Relaxed structures: In2GaScN4

In In2GaScN4, every N atom was replaced by P, As or Sb. Each began in the structure of In2GaScN4, and the atoms and the lattice relaxed within its symmetry.

In2GaScP4 (P3m1), relaxed in PBEsol (VASP):
{"group": "P3m1", "cell": {"a": 4.066, "c": 13.474}, "sites": [["Ga", "1a", 0, 0, 0.249], ["In", "1c", "2/3", "1/3", 0.006], ["In", "1c", "2/3", "1/3", 0.4912], ["P", "1a", 0, 0, 0.073], ["P", "1a", 0, 0, 0.5609], ["P", "1c", "2/3", "1/3", 0.3012], ["P", "1c", "2/3", "1/3", 0.8179], ["Sc", "1a", 0, 0, 0.7509]]}
